Relaxed structures: HfSn3Se8

Hydrostatic pressure was applied to HfSn3Se8. The atoms and the lattice relaxed at each pressure.

HfSn3Se8 (Pm-3m), unstable to distortion according to a learned potential, relaxed in PBEsol (VASP):
{"group": "Pm-3m", "cell": {"a": 6.686}, "sites": [["Hf", "1b", 0.5, 0.5, 0.5], ["Se", "8g", 0.2628, 0.2628, 0.2628], ["Sn", "3d", 0, 0, 0.5]]}

HfSn3Se8 (Pm-3m), at 2 GPa, relaxed in PBEsol (VASP):
{"group": "Pm-3m", "cell": {"a": 6.616}, "sites": [["Hf", "1b", 0.5, 0.5, 0.5], ["Se", "8g", 0.2618, 0.2618, 0.2618], ["Sn", "3d", 0, 0, 0.5]]}

HfSn3Se8 (Pm-3m), at 4 GPa, relaxed in PBEsol (VASP):
{"group": "Pm-3m", "cell": {"a": 6.555}, "sites": [["Hf", "1b", 0.5, 0.5, 0.5], ["Se", "8g", 0.2607, 0.2607, 0.2607], ["Sn", "3d", 0, 0, 0.5]]}

HfSn3Se8 (Pm-3m), at 8 GPa, relaxed in PBEsol (VASP):
{"group": "Pm-3m", "cell": {"a": 6.454}, "sites": [["Hf", "1b", 0.5, 0.5, 0.5], ["Se", "8g", 0.2591, 0.2591, 0.2591], ["Sn", "3d", 0, 0, 0.5]]}
